Relaxed structures: VFeB2

Films of VFeB2 with (010) faces were cut to different thicknesses. Each has the bulk's composition, and bare surfaces. Indices refer to the conventional cell of the ordered crystal (Amm2). The in-plane lattice was held at the bulk's, and all atoms relaxed.

The (010) surface of VFeB2 (Amm2), 4.5 Å film, spin-polarized, relaxed in PBE:
12
Lattice="2.9404 0 0 0 7.7997 0 0 0 16.0057" pbc="T T F"
B 0 7.309 6.543
B 1.47 0.388 6.574
V 0 5.079 6.563
Fe 1.47 2.798 6.653
V 0 1.128 8.003
B 0 3.397 8.003
B 1.47 4.472 8.003
Fe 1.47 6.653 8.003
B 1.47 0.388 9.432
Fe 1.47 2.798 9.353
V 0 5.079 9.443
B 0 7.309 9.462

The (010) surface of VFeB2 (Amm2), 6.0 Å film, spin-polarized, relaxed in PBE:
16
Lattice="2.9404 0 0 0 7.7997 0 0 0 17.5086" pbc="T T F"
B 1.47 0.326 6.55
V 0 5.118 6.556
B 0 7.276 6.567
Fe 1.47 2.762 6.667
V 0 1.138 7.924
B 0 3.432 7.955
B 1.47 4.459 7.98
Fe 1.47 6.689 8.1
Fe 1.47 2.789 9.409
B 1.47 0.559 9.528
V 0 5.037 9.585
B 0 7.331 9.554
Fe 1.47 6.662 10.842
B 0 3.376 10.942
V 0 1.218 10.952
B 1.47 4.226 10.959

The (010) surface of VFeB2 (Amm2), 7.5 Å film, spin-polarized, relaxed in PBE:
20
Lattice="2.9404 0 0 0 7.7997 0 0 0 19.0115" pbc="T T F"
B 1.47 0.331 6.554
V 0 5.101 6.562
B 0 7.283 6.555
Fe 1.47 2.754 6.687
V 0 1.135 7.939
B 0 3.4 7.982
B 1.47 4.434 7.976
Fe 1.47 6.672 8.106
B 1.47 0.544 9.506
Fe 1.47 2.838 9.506
V 0 5.057 9.506
B 0 7.338 9.506
Fe 1.47 6.672 10.905
B 0 3.4 11.03
B 1.47 4.434 11.036
V 0 1.135 11.072
Fe 1.47 2.754 12.324
V 0 5.101 12.449
B 1.47 0.331 12.457
B 0 7.283 12.457

The (010) surface of VFeB2 (Amm2), 9.0 Å film, spin-polarized, relaxed in PBE:
24
Lattice="2.9404 0 0 0 7.7997 0 0 0 20.5144" pbc="T T F"
B 1.47 0.338 6.558
V 0 5.104 6.552
B 0 7.285 6.551
Fe 1.47 2.747 6.684
V 0 1.127 7.944
B 0 3.404 7.971
B 1.47 4.439 7.976
Fe 1.47 6.667 8.098
B 1.47 0.513 9.502
Fe 1.47 2.816 9.501
V 0 5.051 9.512
B 0 7.307 9.524
V 0 1.152 11.002
B 0 3.407 10.991
B 1.47 4.413 11.013
Fe 1.47 6.716 11.014
Fe 1.47 2.767 12.416
B 1.47 0.539 12.539
B 0 7.304 12.543
V 0 5.026 12.57
Fe 1.47 6.647 13.83
V 0 1.205 13.962
B 0 3.385 13.963
B 1.47 4.238 13.957
